Monoclinic TaRh2Al5 from first principles

TaRh2Al5 was derived from TiNi2Al5 (Cm; itself made from Al by substitution) by replacing Ni by Rh, then replacing Ti by Ta.

Method
We optimised the atoms and lattice with plane-wave r2SCAN in our DFT code, keeping the symmetry. For comparison we relaxed it with the hybrid HSE06 (our DFT code), PBEsol (our DFT code) and the machine-learned potential PET-OMAD-S.

Computing times, on virtual CPUs of a shared AMD EPYC server
Method | k-points | One run
r2SCAN (our DFT code) | 13×9×13 | 2.6 min on 2 CPUs
r2SCAN (VASP) | 13×9×13 | not given
PBEsol (our DFT code) | 13×9×13 | 2.8 min on 1 CPU
r2SCAN+SOC (our DFT code) | 13×9×13 | 2.8 min on 6 CPUs
TM (VASP) | 13×9×13 | not given
HSE06 (our DFT code) | 11×7×11 | 80 s on 12 CPUs
PET-OMAD-S | n/a | under 1 s on 1 CPU
One run is the wall time to compute the 8-atom cell from scratch, at fixed geometry with those k-points, plus any analysis of its bands, orbitals and charges, which differs between methods.

HSE06 tends to make a metal's bands too wide and its moments too large, so a GGA is often nearer to measurement. The density of states is a broadened average over interpolated bands, and can be 20% or more from the value at the Fermi level itself.

Properties
Method | Formation energy (eV/atom) | Volume per atom (Å³) | Bulk modulus (GPa) | Density of states at E_F (states/eV per atom)
r2SCAN | −0.525 | 14.93 | n/a | 0.31
HSE06 | −0.617 | 14.94 | n/a | 0.24
PBEsol | −0.480 | 14.86 | n/a | 0.34
PET-OMAD-S | −0.483 | 14.83 | 145 | n/a

It has no band gap in r2SCAN. It has none in HSE06 either.

Stability
At 0 K, PET-OMAD-S finds no imaginary vibration in a supercell of 64 atoms.

Structure
The crystal is monoclinic, Cm (No. 8), with a = 18.416 Å, b = 2.932 Å, c = 4.432 Å, β = 93.3°. Its sites are Al 2a (0.4988, 0, 0.387), 2a (0.2340, 0, 0.318), 2a (0.3943, 0, 0.873), 2a (0.7602, 0, 0.831), 2a (0.1213, 0, 0.669); Ta 2a (0.8623, 0, 0.369); Rh 2a (0.0010, 0, 0.886), 2a (0.6281, 0, 0.168).